Computed properties of LaZn4Pd (F-43m)

This crystal was modelled from LaPt4Pd (F-43m) by replacing Pt by Zn.

r2SCAN: meta-GGA DFT (our DFT code), gave the structure
HSE06: hybrid DFT (our DFT code), relaxed for itself

Computing times, on virtual CPUs of a shared AMD EPYC server
Method | k-points | One run
r2SCAN (our DFT code) | 8×8×8 | 32 s on 1 CPU
TM (VASP) | 8×8×8 | not given
revTPSS (VASP) | 8×8×8 | not given
HSE06 (our DFT code) | 7×7×7 | 70 s on 4 CPUs
HISS (our DFT code) | 7×7×7 | 66 s on 4 CPUs
One run is the wall time to compute the 6-atom cell from scratch, at fixed geometry with those k-points, plus any analysis of its bands, orbitals and charges, which differs between methods.

A machine-learned potential finds that this structure, once disturbed, distorts and gains at least 58 meV per atom. The plasma energy is the unscreened one, from the bands' slopes on the Fermi surface, which was sampled on a fine grid of its own, and not on the k-mesh. It is not the plasmon's energy, which is shifted by transitions between bands. Among metals that have been measured, Drude fits to optical data mostly come within 10% of such values for simple and noble metals. They are up to about 40% lower for transition metals and their compounds, and lower still for strongly correlated ones. The product ρλ of resistivity and mean free path follows from the Fermi surface alone, which was sampled on a fine grid of its own, and not on the k-mesh. It assumes one mean free path λ for all electrons, and gives neither ρ nor λ by itself. The smaller it is, the less resistivity a thin film's or wire's surfaces add. As a guide to real films it is rough: among metals that have been measured, fits to resistivity against thickness match it for some, and are larger for most, at times tenfold. HSE06 tends to make a metal's bands too wide and its moments too large, so a GGA is often nearer to measurement.

Formation energy (eV/atom): r2SCAN gives −0.335, HSE06 gives −0.380
Volume per atom (Å³): r2SCAN gives 17.58, HSE06 gives 18.10
Drude plasma energy (mean over directions), in eV: r2SCAN gives 4.44
Resistivity times mean free path, ρλ (mean over directions), in 10⁻¹⁶ Ω m²: r2SCAN gives 12.4

It has no band gap in r2SCAN. It has none in HSE06 or HISS either.

At 0 K, PBEsol in our DFT code finds it unstable against strain, though the hybrid HISS in our DFT code finds no imaginary vibration at the zone centre.

The crystal is cubic (F-43m). Its primitive cell in fractional coordinates:
a, b, c = 5.304, 5.304, 5.304 Å; α, β, γ = 60°, 60°, 60°
Pd 0.75 0.75 0.75
La 0 0 0
Zn 0.377 0.8691 0.377
Zn 0.377 0.377 0.8691
Zn 0.377 0.377 0.377
Zn 0.8691 0.377 0.377